Relaxed structures: LaScTa2O8

In LaScTa2O8, every La atom was replaced by Y or Lu. Each began in the structure of LaScTa2O8, and the atoms and the lattice relaxed within its symmetry.

YScTa2O8 (Cm), held on the lattice of LaScTa2O8, relaxed in PBEsol:
{"group": "Cm", "cell": {"a": 14.953, "b": 3.889, "c": 5.494, "beta": 94.1}, "sites": [["O", "2a", 0.0247, 0.5, 0.9471], ["O", "2a", 0.1005, 0, 0.2314], ["O", "2a", 0.1721, 0.5, 0.5766], ["O", "2a", 0.2061, 0.5, 0.0926], ["O", "2a", 0.2941, 0, 0.5366], ["O", "2a", 0.3365, 0, 0.0244], ["O", "2a", 0.3984, 0.5, 0.6925], ["O", "2a", 0.482, 0, 0.4515], ["Sc", "2a", 0.2906, 0.5, 0.3973], ["Ta", "2a", 0.084, 0.5, 0.2839], ["Ta", "2a", 0.4131, 0, 0.7652], ["Y", "2a", 0.198, 0, 0.8677]]}
